Relaxed structures from a DFT study of As on Zn's site in ZnTe (F-43m)

They can include metastable forms and reference structures, such as a clean host or a free molecule. Learned potentials proposed many of the starting structures, and made any amorphous part.

A periodic cell (AsTe64Zn63, charge -1), relaxed in r2SCAN+rVV10:
128
Lattice="-12.1628 0 12.1628 0 12.1628 12.1628 -12.1628 12.1628 0" pbc="T T T"
Zn -3.015 3.043 0.056
Zn -6.085 3.05 3.045
Zn -9.119 6.092 3.035
Zn -3.052 0.042 3.089
Zn -12.147 9.113 3.075
Te -4.559 4.561 4.565
Te -7.601 7.603 4.565
Te -10.631 10.66 4.559
Te -13.666 13.705 4.569
Zn -9.114 3.045 6.079
Zn -12.154 6.063 6.094
Zn -6.088 6.081 6.079
Zn -15.193 9.106 6.098
Zn -9.132 9.127 6.076
Zn -3.038 9.08 6.074
Zn -6.109 12.142 6.054
Zn -18.217 12.153 6.065
Zn -12.162 12.169 6.084
Zn -15.197 15.209 6.094
Te -7.599 4.56 7.607
Te -10.639 7.599 7.606
Te -4.575 7.599 7.608
Te -13.679 10.642 7.609
Te -7.609 10.637 7.607
Te -16.724 13.686 7.605
Te -10.642 13.687 7.608
Te -13.666 16.726 7.59
Zn -12.114 3.055 9.138
Zn -15.181 6.07 9.134
Zn -9.125 6.077 9.13
Zn -3.032 6.072 9.091
Zn -18.24 9.113 9.139
Zn -12.16 9.123 9.13
Zn -6.088 9.134 9.139
Zn -21.121 12.24 9.092
Zn -15.209 12.166 9.127
Zn -9.126 12.172 9.125
Zn -18.233 15.214 9.136
Zn -12.171 15.218 9.132
Zn -6.117 15.238 9.147
Zn -0.725 9.862 9.888
Te -7.604 7.601 10.648
Te -13.681 13.68 10.645
Te -16.709 16.728 10.638
Te -10.637 16.733 10.636
Te -10.616 4.557 10.678
Te -13.672 7.598 10.659
Te -16.722 10.644 10.652
Te -10.639 10.642 10.65
Te -4.553 10.635 10.651
Te -19.732 13.739 10.699
Te -7.607 13.678 10.66
Te -13.756 19.724 10.712
As -0.327 11.541 11.615
Zn -6.115 6.042 12.158
Zn -18.203 6.052 12.16
Zn -12.152 6.079 12.184
Zn -21.165 9.11 12.195
Zn -15.203 9.126 12.172
Zn -9.129 9.117 12.179
Zn -6.08 12.147 12.163
Zn -18.23 12.171 12.183
Zn -12.165 12.166 12.173
Zn -15.197 15.207 12.166
Zn -9.135 15.213 12.163
Zn -12.133 18.252 12.172
Zn -15.333 21.168 12.242
Zn -21.342 15.159 12.281
Te -22.903 13.633 13.632
Te -13.658 4.553 13.719
Te -16.723 7.601 13.691
Te -10.636 7.599 13.711
Te -13.677 10.637 13.695
Te -7.605 10.638 13.694
Te -19.751 10.678 13.729
Te -16.704 13.69 13.703
Te -10.644 13.682 13.69
Te -4.567 13.677 13.69
Te -19.771 16.706 13.703
Te -13.676 16.727 13.684
Te -7.599 16.722 13.684
Te -10.62 19.791 13.68
Te -16.832 19.691 13.758
Te -13.854 22.666 13.805
Zn -15.193 6.091 15.21
Zn -18.241 9.133 15.209
Zn -12.168 9.124 15.238
Zn -15.193 12.166 15.219
Zn -9.13 12.159 15.218
Zn -21.346 12.262 15.158
Zn -24.233 15.177 15.197
Zn -18.241 15.204 15.223
Zn -12.173 15.202 15.211
Zn -21.266 18.238 15.231
Zn -15.201 18.232 15.215
Zn -18.294 21.283 15.26
Te -13.662 7.571 16.743
Te -16.713 10.632 16.734
Te -19.769 13.674 16.72
Te -13.666 13.673 16.75
Te -7.597 13.679 16.724
Te -22.779 16.718 16.742
Te -16.714 16.716 16.744
Te -10.635 16.72 16.721
Te -13.672 19.74 16.742
Te -16.709 22.789 16.729
Te -10.622 10.624 16.754
Te -19.791 19.763 16.783
Zn -12.126 12.159 18.27
Zn -21.264 15.204 18.255
Zn -15.2 15.193 18.257
Zn -18.244 18.234 18.264
Zn -24.211 18.264 18.284
Zn -21.355 21.207 18.354
Te -13.742 10.677 19.737
Te -16.823 13.73 19.72
Te -19.708 22.788 19.726
Te -10.605 13.682 19.786
Te -19.789 16.747 19.791
Te -13.665 16.704 19.779
Te -16.706 19.748 19.783
Te -22.96 19.858 19.869
Zn -15.314 12.211 21.183
Zn -21.357 18.33 21.214
Te -22.421 22.54 22.48
Te -13.786 13.728 22.696
Te -16.688 16.692 22.818
Te -19.715 19.699 22.808

A periodic cell (AsTe64Zn63, charge -3), relaxed in r2SCAN+rVV10:
128
Lattice="-12.1628 0 12.1628 0 12.1628 12.1628 -12.1628 12.1628 0" pbc="T T T"
Zn -3.042 6.08 3.042
Zn -6.134 3.084 3.071
Zn -3.376 0.332 3.364
Te -10.693 10.644 4.464
Te -4.586 4.589 4.589
Te -7.623 7.614 4.565
Te -13.684 13.797 4.616
Zn -9.188 9.17 6.036
Zn -12.194 12.135 6.014
Zn -9.179 3.049 6.129
Zn -3.071 3.074 6.131
Zn -6.11 6.117 6.107
Zn -6.092 12.174 6.087
Zn -12.168 18.22 6.075
Zn -6.277 0.034 6.273
Te -7.626 4.578 7.622
Te -10.669 7.609 7.577
Te -4.562 7.611 7.618
Te -13.715 10.637 7.569
Te -7.604 10.627 7.601
Te -10.649 13.648 7.569
Te -16.77 13.705 7.646
Te -13.689 16.718 7.623
Zn -9.157 6.119 9.136
Zn -12.18 9.139 9.092
Zn -15.217 12.157 9.109
Zn -9.114 12.169 9.113
Zn -12.147 15.176 9.102
Zn -15.232 18.212 9.134
Zn -9.111 18.221 9.112
Zn -9.233 0.003 9.235
Zn -6.132 3.048 9.174
Zn -6.045 9.155 9.174
Te -10.648 4.566 10.642
Te -13.691 7.608 10.633
Te -10.64 10.638 10.639
Te -16.745 10.651 10.647
Te -7.566 13.645 10.648
Te -13.688 13.678 10.639
Te -10.622 16.675 10.624
Te -13.648 19.665 10.579
Te -7.593 7.6 10.653
Te -4.476 10.655 10.666
Te -19.82 13.709 10.686
Te -16.76 16.715 10.667
Zn -2.403 9.562 11.941
Zn -9.098 15.176 12.146
Zn -12.163 6.078 12.159
Zn -15.213 9.126 12.152
Zn -9.094 9.136 12.173
Zn -6.007 12.14 12.203
Zn -18.299 12.166 12.175
Zn -12.159 12.166 12.158
Zn -15.204 15.218 12.169
Zn -12.139 18.217 12.151
Zn -6.066 18.22 12.161
Zn -21.385 15.182 12.283
Zn -18.26 18.234 12.253
As -12.721 22.972 12.796
Te -22.947 13.595 13.558
Te -10.566 19.665 13.647
Te -16.697 19.773 13.577
Te -13.686 4.569 13.689
Te -16.732 7.606 13.688
Te -10.637 7.607 13.687
Te -19.817 10.641 13.681
Te -13.689 10.645 13.688
Te -7.57 10.637 13.71
Te -16.736 13.684 13.681
Te -10.639 13.68 13.686
Te -4.619 13.821 13.677
Te -19.803 16.708 13.708
Te -13.692 16.728 13.689
Te -7.615 16.722 13.681
Te -14.706 22.519 14.588
Zn -12.095 21.579 14.674
Zn -21.384 12.272 15.138
Zn -24.252 15.167 15.125
Zn -18.278 9.149 15.188
Zn -12.155 9.125 15.211
Zn -15.214 12.181 15.212
Zn -9.109 12.158 15.212
Zn -18.255 15.222 15.217
Zn -12.174 15.217 15.201
Zn -21.282 18.247 15.234
Zn -9.127 18.21 15.222
Zn -15.233 18.34 15.189
Zn -18.147 21.24 15.181
Te -13.597 19.798 16.639
Te -13.687 7.606 16.733
Te -16.725 10.636 16.727
Te -10.648 10.651 16.742
Te -19.77 13.668 16.71
Te -13.682 13.682 16.734
Te -22.814 16.71 16.721
Te -16.716 16.738 16.707
Te -19.755 19.771 16.723
Te -7.648 13.709 16.766
Te -10.666 16.718 16.751
Te -16.979 22.843 16.962
Zn -15.19 21.266 18.123
Zn -21.28 15.191 18.227
Zn -15.222 15.229 18.242
Zn -18.243 18.239 18.234
Zn -12.252 18.263 18.215
Zn -21.279 21.274 18.249
Zn -15.182 9.154 18.28
Zn -12.175 12.166 18.297
Te -22.791 19.721 19.738
Te -16.721 19.78 19.734
Te -13.673 10.639 19.824
Te -16.716 13.679 19.759
Te -10.687 13.709 19.82
Te -19.756 16.699 19.754
Te -13.706 16.73 19.774
Te -19.892 22.799 19.888
Zn -18.23 15.194 21.28
Zn -15.237 18.258 21.265
Zn -24.249 21.248 21.314
Zn -18.248 21.276 21.269
Zn -15.145 12.284 21.365
Zn -12.296 15.191 21.369
Te -16.712 16.712 22.805
Te -19.731 19.721 22.788
Te -13.555 13.59 22.938
Te -22.843 22.787 22.855
Zn -15.113 15.173 24.242
Zn -21.298 21.252 24.257

A periodic cell (AsTe64Zn63, charge -2, atomic moments summing to 0.5 μB), relaxed in r2SCAN+rVV10:
128
Lattice="-12.1628 0 12.1628 0 12.1628 12.1628 -12.1628 12.1628 0" pbc="T T T"
Zn -12.022 9.531 2.62
Zn -3.044 6.085 3.039
Zn -6.13 3.09 3.063
Zn -9.155 6.102 3.058
Zn -3.283 0.245 3.287
Te -10.647 10.7 4.523
Te -4.585 4.596 4.582
Te -7.62 7.628 4.561
Te -13.69 13.778 4.614
Zn -9.158 3.066 6.099
Zn -3.073 3.089 6.13
Zn -0.014 6.05 6.058
Zn -6.109 6.121 6.103
Zn -9.171 9.145 6.065
Zn -12.199 12.168 6.062
Zn -6.092 12.164 6.08
Zn -6.195 0.024 6.188
Te -7.621 4.584 7.617
Te -10.668 7.602 7.591
Te -4.563 7.626 7.613
Te -13.708 10.637 7.58
Te -7.608 10.634 7.608
Te -16.756 13.704 7.633
Te -10.65 13.678 7.595
Te -13.702 16.746 7.637
Zn -9.133 0.071 9.129
Zn -9.152 6.111 9.141
Zn -12.177 9.135 9.106
Zn -15.21 12.165 9.11
Zn -9.124 12.172 9.121
Zn -12.161 15.205 9.118
Zn -6.106 3.067 9.157
Zn -3.072 6.103 9.16
Zn -6.066 9.135 9.165
Te -10.658 4.561 10.645
Te -13.69 7.607 10.64
Te -10.645 10.642 10.641
Te -16.732 10.65 10.642
Te -4.525 10.712 10.627
Te -13.687 13.684 10.639
Te -7.595 13.678 10.647
Te -10.644 16.721 10.64
Te -13.655 19.763 10.616
Te -7.598 7.597 10.662
Te -19.791 13.72 10.675
Te -16.75 16.733 10.667
Zn -2.431 9.742 11.847
Zn -12.173 6.076 12.166
Zn -15.21 9.128 12.156
Zn -9.11 9.132 12.169
Zn -18.274 12.169 12.163
Zn -12.162 12.171 12.158
Zn -6.058 12.17 12.199
Zn -21.404 15.156 12.249
Zn -15.201 15.226 12.166
Zn -9.121 15.204 12.155
Zn -6.056 18.214 12.164
Zn -12.17 18.251 12.165
Zn -18.29 18.211 12.259
As -12.471 22.952 12.565
Te -22.955 13.569 13.571
Te -16.727 19.761 13.571
Te -10.616 19.762 13.645
Te -13.694 4.563 13.687
Te -16.731 7.608 13.685
Te -10.645 7.606 13.686
Te -13.688 10.647 13.684
Te -7.583 10.634 13.699
Te -19.803 10.654 13.676
Te -16.729 13.688 13.678
Te -10.642 13.685 13.684
Te -4.608 13.781 13.687
Te -19.833 16.678 13.707
Te -13.701 16.747 13.695
Te -7.633 16.747 13.691
Te -14.53 22.411 14.445
Zn -21.347 12.285 15.142
Zn -24.275 15.16 15.123
Zn -12.161 9.127 15.204
Zn -18.269 9.153 15.182
Zn -15.211 12.181 15.205
Zn -9.112 12.163 15.201
Zn -18.25 15.222 15.211
Zn -12.175 15.224 15.194
Zn -21.294 18.243 15.225
Zn -15.242 18.36 15.201
Zn -18.176 21.218 15.162
Te -13.689 7.608 16.728
Te -16.725 10.64 16.722
Te -10.646 10.65 16.725
Te -19.762 13.681 16.722
Te -13.681 13.686 16.724
Te -7.634 13.705 16.746
Te -22.828 16.697 16.71
Te -16.718 16.741 16.704
Te -10.665 16.733 16.735
Te -19.76 19.765 16.718
Te -13.588 19.761 16.693
Te -16.885 22.817 16.872
Zn -9.116 9.119 18.227
Zn -21.288 15.2 18.227
Zn -15.221 15.229 18.228
Zn -18.242 18.238 18.232
Zn -15.168 21.239 18.157
Zn -15.184 9.155 18.265
Zn -12.165 12.167 18.268
Zn -12.248 18.226 18.261
Te -16.731 13.694 19.739
Te -22.783 19.711 19.705
Te -16.714 19.767 19.74
Te -13.677 10.655 19.799
Te -10.678 13.721 19.784
Te -19.763 16.708 19.752
Te -13.71 16.695 19.801
Te -19.827 22.8 19.821
Zn -24.258 21.238 21.238
Zn -15.154 12.304 21.317
Zn -18.238 15.202 21.275
Zn -21.279 18.231 21.271
Zn -15.226 18.248 21.28
Zn -18.229 21.281 21.265
Zn -12.265 15.164 21.381
Te -22.7 22.734 22.698
Te -16.71 16.698 22.811
Te -19.707 19.71 22.776
Te -13.571 13.566 22.938
Zn -15.125 15.158 24.254
Zn -21.235 21.245 24.252

A periodic cell (AsTe64Zn63, atomic moments summing to 0.5 μB), relaxed in r2SCAN+rVV10:
128
Lattice="-12.1628 0 12.1628 0 12.1628 12.1628 -12.1628 12.1628 0" pbc="T T T"
Zn -6.062 6.062 0.009
Zn -3.062 3.082 0.067
Zn -9.126 6.103 3.038
Zn -6.096 3.059 3.056
Zn -12.152 9.087 3.108
Zn -3.118 0.073 3.167
Te -4.559 4.567 4.568
Te -7.599 7.607 4.564
Te -10.64 10.648 4.564
Te -13.671 13.712 4.588
Zn -0.001 6.037 6.04
Zn -6.116 12.151 6.047
Zn -9.109 3.057 6.07
Zn -3.036 3.066 6.104
Zn -12.155 6.063 6.1
Zn -6.074 6.098 6.089
Zn -15.198 9.107 6.099
Zn -9.125 9.129 6.082
Zn -18.237 12.163 6.088
Zn -12.166 12.162 6.087
Te -7.595 4.567 7.604
Te -10.642 7.597 7.605
Te -4.55 7.611 7.613
Te -13.682 10.638 7.606
Te -7.603 10.638 7.608
Te -16.721 13.687 7.604
Te -10.643 13.682 7.605
Te -13.679 16.741 7.622
Zn -8.994 0.068 9.046
Zn -12.099 3.079 9.104
Zn -6.058 3.066 9.126
Zn -15.192 6.068 9.133
Zn -9.118 6.084 9.127
Zn -18.225 9.106 9.127
Zn -12.162 9.121 9.125
Zn -6.075 9.131 9.131
Zn -15.202 12.164 9.123
Zn -9.121 12.168 9.125
Zn -3.087 12.162 9.077
Zn -12.159 15.207 9.126
Zn -6.083 15.195 9.12
Zn -9.117 18.227 9.114
Zn -15.175 18.285 9.151
Te -13.68 7.596 10.645
Te -7.599 7.6 10.644
Te -16.718 10.638 10.643
Te -10.64 10.641 10.645
Te -13.679 13.681 10.646
Te -16.703 16.741 10.646
Te -10.621 4.56 10.663
Te -4.552 10.646 10.657
Te -19.736 13.71 10.654
Te -7.6 13.683 10.65
Te -10.643 16.726 10.65
Te -13.66 19.815 10.667
As -0.422 11.654 11.743
Zn -6.124 6.035 12.161
Zn -12.162 6.081 12.165
Zn -21.211 9.083 12.174
Zn -15.2 9.121 12.163
Zn -9.121 9.121 12.166
Zn -18.237 12.161 12.16
Zn -12.159 12.164 12.166
Zn -6.084 12.164 12.17
Zn -21.343 15.133 12.212
Zn -15.2 15.207 12.166
Zn -9.122 15.209 12.166
Zn -12.16 18.261 12.166
Zn -15.269 21.241 12.205
Te -22.916 13.566 13.571
Te -13.663 4.561 13.706
Te -16.72 7.597 13.684
Te -10.639 7.598 13.687
Te -19.76 10.647 13.686
Te -13.68 10.641 13.686
Te -7.601 10.64 13.688
Te -16.72 13.682 13.683
Te -10.639 13.682 13.687
Te -4.575 13.688 13.706
Te -19.796 16.682 13.679
Te -13.675 16.726 13.683
Te -7.605 16.729 13.689
Te -16.779 19.699 13.694
Te -10.643 19.788 13.682
Te -13.892 22.68 13.916
Zn -21.351 12.195 15.136
Zn -24.273 15.135 15.144
Zn -15.198 6.086 15.209
Zn -18.243 9.129 15.202
Zn -12.159 9.121 15.205
Zn -15.2 12.167 15.205
Zn -9.118 12.164 15.208
Zn -18.261 15.19 15.202
Zn -12.16 15.208 15.205
Zn -21.288 18.224 15.2
Zn -15.212 18.226 15.209
Zn -18.255 21.271 15.205
Te -13.681 7.601 16.728
Te -16.717 10.639 16.723
Te -10.638 10.64 16.726
Te -19.796 13.66 16.692
Te -13.675 13.682 16.727
Te -7.597 13.683 16.729
Te -22.809 16.683 16.693
Te -16.731 16.701 16.724
Te -10.637 16.729 16.721
Te -19.768 19.744 16.721
Te -13.691 19.722 16.754
Te -16.751 22.778 16.762
Zn -12.154 12.164 18.244
Zn -21.286 15.19 18.227
Zn -15.207 15.194 18.242
Zn -18.245 18.228 18.243
Zn -21.284 21.271 18.234
Zn -15.193 9.131 18.253
Te -16.764 13.672 19.725
Te -22.795 19.701 19.712
Te -19.725 22.777 19.736
Te -13.667 10.646 19.776
Te -10.62 13.686 19.755
Te -19.765 16.702 19.758
Te -13.682 16.705 19.769
Te -16.715 19.735 19.771
Zn -24.281 21.245 21.226
Te -22.566 22.678 22.602
Te -13.789 13.796 22.705
Te -16.72 16.706 22.807
Te -19.731 19.719 22.796

A periodic cell (AsTe64Zn63, charge -1), relaxed in r2SCAN+rVV10:
128
Lattice="-12.1628 0 12.1628 0 12.1628 12.1628 -12.1628 12.1628 0" pbc="T T T"
As -11.572 11.746 0.591
Zn -9.866 11.343 2.29
Zn -3.037 6.071 3.032
Zn -3.095 0.022 3.08
Zn -6.058 9.08 3.064
Te -4.557 4.55 4.562
Te -7.603 7.561 4.559
Te -10.699 10.537 4.614
Te -13.686 13.687 4.554
Zn -6.072 6.068 6.09
Zn -9.097 9.082 6.102
Zn -12.178 12.166 6.074
Zn -15.2 15.201 6.085
Te -7.6 4.55 7.604
Te -10.652 7.574 7.602
Te -4.559 7.594 7.603
Te -13.694 10.624 7.59
Te -7.589 10.626 7.598
Te -16.722 13.676 7.603
Te -10.636 13.669 7.579
Te -13.681 16.718 7.607
Zn -9.084 0.024 9.068
Zn -9.13 6.073 9.125
Zn -12.178 9.103 9.113
Zn -6.079 9.121 9.133
Zn -0.017 9.122 9.11
Zn -15.209 12.144 9.115
Zn -9.136 12.135 9.1
Zn -18.24 15.201 9.125
Zn -12.158 15.18 9.11
Zn -6.092 15.174 9.093
Zn -15.2 18.246 9.127
Zn -9.128 18.175 9.064
Te -10.68 4.558 10.598
Te -13.699 7.578 10.626
Te -7.6 7.587 10.645
Te -16.734 10.622 10.629
Te -10.654 10.618 10.635
Te -4.552 10.645 10.635
Te -19.77 13.687 10.64
Te -13.69 13.664 10.636
Te -7.612 13.655 10.631
Te -16.719 16.718 10.646
Te -10.65 16.704 10.637
Te -13.677 19.76 10.653
Zn -9.108 3.133 12.107
Zn -15.211 9.103 12.146
Zn -18.247 12.165 12.145
Zn -9.125 15.181 12.148
Zn -12.169 6.066 12.154
Zn -9.126 9.109 12.162
Zn -3.055 9.124 12.151
Zn -12.173 12.142 12.153
Zn -6.076 12.152 12.162
Zn -15.216 15.18 12.168
Zn -18.236 18.243 12.178
Zn -12.153 18.238 12.174
Zn -6.031 18.16 12.155
Te -13.727 4.557 13.645
Te -19.706 10.535 13.623
Te -16.721 7.573 13.672
Te -10.647 7.583 13.678
Te -13.69 10.617 13.673
Te -7.607 10.632 13.683
Te -16.746 13.669 13.689
Te -10.652 13.665 13.675
Te -4.557 13.684 13.669
Te -19.727 16.723 13.693
Te -13.689 16.704 13.677
Te -7.603 16.691 13.681
Te -16.723 19.758 13.687
Te -10.641 19.764 13.684
Te -22.536 13.979 13.947
Te -13.793 22.651 13.88
Zn -12.216 3.129 15.211
Zn -12.164 9.108 15.2
Zn -6.094 9.11 15.205
Zn -15.226 12.135 15.19
Zn -9.124 12.16 15.202
Zn -12.177 15.182 15.203
Zn -6.073 15.189 15.202
Zn -21.294 18.212 15.196
Zn -15.261 18.176 15.2
Zn -9.138 18.22 15.186
Zn -18.355 15.082 15.281
Zn -12.234 21.128 15.341
Te -19.875 13.473 16.613
Te -13.682 7.587 16.725
Te -16.727 10.625 16.735
Te -10.644 10.632 16.719
Te -13.695 13.655 16.713
Te -7.598 13.672 16.727
Te -16.774 16.653 16.705
Te -10.643 16.692 16.722
Te -19.771 19.742 16.718
Te -16.738 22.78 16.744
Te -22.796 16.721 16.761
Te -13.752 19.615 16.799
Zn -21.207 15.082 18.134
Zn -15.193 9.121 18.246
Zn -9.122 9.11 18.233
Zn -18.285 12.214 18.2
Zn -15.232 15.175 18.234
Zn -18.258 18.199 18.23
Zn -18.241 24.314 18.248
Zn -12.166 12.15 18.251
Zn -9.124 15.188 18.252
Zn -24.312 18.242 18.251
Zn -12.168 18.161 18.295
Zn -15.215 21.247 18.251
Te -19.783 16.653 19.715
Te -13.694 10.647 19.776
Te -16.736 13.658 19.752
Te -10.658 13.683 19.768
Te -13.702 16.655 19.78
Te -16.733 19.719 19.754
Te -22.804 19.758 19.766
Te -19.746 22.781 19.751
Zn -15.174 12.248 21.319
Zn -12.257 15.119 21.343
Zn -15.212 18.198 21.274
Zn -18.237 21.246 21.271
Te -19.689 19.614 22.734
Te -22.606 22.651 22.697
Te -16.709 16.656 22.783
Te -13.61 13.567 22.881
Zn -15.147 15.121 24.231
Zn -21.146 21.126 24.253

A periodic cell (AsTe27Zn26, charge -1), relaxed in r2SCAN+rVV10:
54
Lattice="9.1221 0 -9.1221 0 9.1221 -9.1221 9.1221 9.1221 0" pbc="T T T"
Zn 12.068 12.089 -18.108
Te 10.44 10.486 -16.933
Te 13.641 13.638 -16.728
Te 16.463 16.603 -16.491
Zn 12.055 9.262 -15.314
Zn 9.264 12.091 -15.3
Zn 15.171 12.172 -15.181
Zn 12.178 15.179 -15.184
Zn 9.108 6.096 -15.146
Te 10.65 7.638 -13.697
Te 13.653 10.605 -13.71
Te 7.638 10.705 -13.67
Te 10.635 13.642 -13.716
Te 13.708 16.703 -13.661
Te 16.732 13.639 -13.644
Zn 12.144 6.115 -12.156
Zn 9.122 9.141 -12.164
Zn 12.183 12.173 -12.194
Zn 6.11 6.075 -12.136
Zn 6.117 12.205 -12.127
Te 10.884 16.608 -10.891
Te 16.666 10.672 -10.691
Te 10.675 4.562 -10.611
Te 7.616 7.612 -10.629
Te 13.663 7.609 -10.629
Te 4.578 10.702 -10.607
Te 10.649 10.662 -10.637
Te 13.724 13.64 -10.634
Te 7.623 13.726 -10.619
Zn 6.111 3.057 -9.057
Zn 3.104 6.095 -9.132
Zn 9.129 6.083 -9.114
Zn 15.168 6.086 -9.122
Zn 6.083 9.141 -9.121
Zn 12.153 9.139 -9.111
Zn 9.128 12.185 -9.115
Te 7.633 4.562 -7.565
Te 4.553 7.638 -7.591
Te 10.658 7.598 -7.586
Te 7.607 10.662 -7.592
Te 13.666 10.666 -7.576
Te 10.636 13.744 -7.61
Zn 3.038 3.116 -6.08
Zn 6.09 6.115 -6.093
Zn 9.135 9.14 -6.09
Zn 6.035 0.1 -5.966
Te 7.616 7.613 -4.577
Te 10.668 10.664 -4.574
Te 4.577 4.593 -4.543
Zn 3.159 0.098 -3.087
Zn 9.121 6.098 -3.062
Zn 0.059 3.052 -3.007
Zn 6.079 9.096 -3.039
As 8.538 8.346 -0.577

A periodic cell (AsTe27Zn26, charge -3), relaxed in r2SCAN+rVV10:
54
Lattice="9.1221 0 -9.1221 0 9.1221 -9.1221 9.1221 9.1221 0" pbc="T T T"
Zn 12.086 12.13 -18.127
Zn 15.207 15.259 -18.112
Te 10.485 10.562 -16.825
Te 16.792 16.834 -16.819
Te 13.625 13.705 -16.707
Zn 12.051 9.243 -15.254
Zn 9.289 12.115 -15.196
Zn 15.175 12.198 -15.23
Zn 18.145 15.314 -15.245
Zn 15.26 18.06 -15.195
Zn 12.184 15.192 -15.07
Te 10.61 7.632 -13.673
Te 7.575 10.661 -13.692
Te 13.647 10.665 -13.718
Te 10.555 13.692 -13.679
Te 16.691 13.723 -13.72
Te 13.664 16.816 -13.66
Zn 15.207 9.217 -12.194
Zn 18.154 12.188 -12.183
Zn 12.158 12.267 -12.212
Zn 15.115 15.222 -12.201
Zn 12.129 6.131 -12.127
Zn 9.074 9.176 -12.146
Te 11.515 15.881 -11.097
Te 10.611 4.557 -10.636
Te 7.56 7.598 -10.637
Te 13.696 7.631 -10.638
Te 16.75 10.623 -10.626
Te 4.469 10.659 -10.646
Te 10.646 10.679 -10.645
Te 13.9 13.464 -10.593
Te 7.569 13.77 -10.623
Zn 9.133 12.248 -9.153
Zn 9.103 6.107 -9.098
Zn 6.008 9.141 -9.149
Zn 12.172 9.169 -9.107
Zn 6.216 2.917 -9.01
Zn 3.288 5.869 -8.945
Te 7.579 10.675 -7.662
Te 10.664 7.603 -7.587
Te 7.639 4.555 -7.538
Te 4.558 7.636 -7.534
Te 13.706 10.612 -7.531
Te 10.632 13.694 -7.543
Zn 3.047 3.04 -6.076
Zn 6.092 6.089 -6.071
Zn 9.108 9.158 -6.122
Te 7.57 7.648 -4.617
Te 10.599 10.687 -4.599
Te 4.537 4.587 -4.541
Zn 6.077 3.059 -3.025
Zn 2.323 0.279 -2.488
Zn 8.863 6.768 -2.494
As 9.597 8.631 -1.187

A periodic cell (AsTe64Zn63, charge -3), relaxed in r2SCAN+rVV10:
128
Lattice="-12.1628 0 12.1628 0 12.1628 12.1628 -12.1628 12.1628 0" pbc="T T T"
Zn -5.92 5.922 0.043
Zn -2.969 2.969 0.06
Zn -8.849 8.864 0.184
Zn -6.062 3.006 3.067
Zn -9.117 6.068 3.06
Zn -3.005 6.067 3.064
Zn -6.064 9.12 3.06
Te -4.549 4.552 4.584
Te -7.59 7.591 4.583
Te -10.647 10.645 4.564
Te -13.691 13.688 4.574
Zn -6.068 6.074 6.105
Zn -9.131 9.135 6.075
Zn -12.169 12.172 6.074
Zn -15.191 15.19 6.122
Te -7.607 4.555 7.608
Te -10.64 7.597 7.608
Te -4.553 7.608 7.611
Te -13.69 10.639 7.611
Te -7.597 10.641 7.608
Te -16.747 13.666 7.604
Te -10.639 13.689 7.611
Te -13.669 16.74 7.607
Zn -9.146 6.056 9.15
Zn -12.174 9.118 9.127
Zn -15.235 12.156 9.133
Zn -9.114 12.177 9.128
Zn -18.296 15.155 9.143
Zn -12.15 15.235 9.136
Zn -15.154 18.293 9.145
Zn -6.054 9.152 9.151
Zn -9.844 0.266 9.675
Zn -0.266 9.822 9.664
Te -7.601 7.603 10.638
Te -16.758 10.617 10.635
Te -10.637 10.639 10.648
Te -13.684 13.685 10.638
Te -16.726 16.721 10.619
Te -10.615 16.757 10.636
Te -10.651 4.519 10.654
Te -13.68 7.588 10.661
Te -4.516 10.651 10.655
Te -19.86 13.663 10.661
Te -7.587 13.68 10.663
Te -13.675 19.854 10.672
Zn -18.313 12.136 12.135
Zn -12.131 18.314 12.136
Zn -12.159 6.042 12.175
Zn -15.222 9.124 12.158
Zn -9.116 9.118 12.181
Zn -12.168 12.171 12.168
Zn -6.036 12.163 12.175
Zn -15.212 15.214 12.161
Zn -9.119 15.226 12.161
Zn -18.241 18.235 12.164
Zn -21.345 15.143 12.287
Zn -15.155 21.339 12.293
Te -22.934 13.608 13.627
Te -13.61 22.918 13.632
Te -13.653 4.536 13.734
Te -16.694 7.58 13.713
Te -10.643 7.593 13.69
Te -13.685 10.637 13.685
Te -7.594 10.643 13.689
Te -16.752 13.676 13.651
Te -10.636 13.686 13.685
Te -4.533 13.653 13.737
Te -19.764 16.728 13.684
Te -7.577 16.695 13.716
Te -13.676 16.751 13.652
Te -16.74 19.757 13.687
Te -19.75 10.651 13.765
Te -10.639 19.753 13.757
Zn -12.151 9.129 15.226
Zn -15.222 12.179 15.184
Zn -9.123 12.156 15.226
Zn -21.375 12.253 15.16
Zn -24.226 15.146 15.21
Zn -18.255 15.204 15.195
Zn -12.177 15.225 15.185
Zn -21.267 18.243 15.223
Zn -15.206 18.253 15.197
Zn -18.249 21.266 15.227
Zn -12.244 21.365 15.162
Zn -15.144 24.217 15.212
Te -13.654 7.576 16.733
Te -16.713 10.638 16.725
Te -10.615 10.618 16.745
Te -19.767 13.669 16.712
Te -13.692 13.692 16.696
Te -7.574 13.656 16.737
Te -22.769 16.694 16.72
Te -16.724 16.719 16.71
Te -10.636 16.712 16.725
Te -19.767 19.762 16.741
Te -13.673 19.764 16.714
Te -16.701 22.767 16.724
Zn -15.186 9.107 18.226
Zn -18.249 12.166 18.228
Zn -12.16 12.167 18.225
Zn -15.209 15.208 18.236
Zn -9.106 15.187 18.227
Zn -24.225 18.227 18.239
Zn -18.241 18.242 18.242
Zn -12.164 18.251 18.228
Zn -18.234 24.217 18.244
Zn -21.249 15.204 18.252
Zn -15.204 21.252 18.253
Zn -21.254 21.254 18.364
Te -13.725 10.671 19.7
Te -16.748 13.693 19.741
Te -10.67 13.726 19.71
Te -13.694 16.747 19.74
Te -19.75 16.721 19.777
Te -16.722 19.75 19.776
Te -22.888 19.777 19.766
Te -19.788 22.886 19.78
Zn -21.289 18.334 21.225
Zn -18.329 21.291 21.227
Zn -15.176 12.236 21.266
Zn -18.233 15.211 21.294
Zn -12.235 15.185 21.271
Zn -15.208 18.235 21.293
Te -21.95 21.948 22.378
Te -13.686 13.687 22.823
Te -16.619 16.619 22.819
Te -19.537 19.537 22.832
As -11.681 11.665 23.152
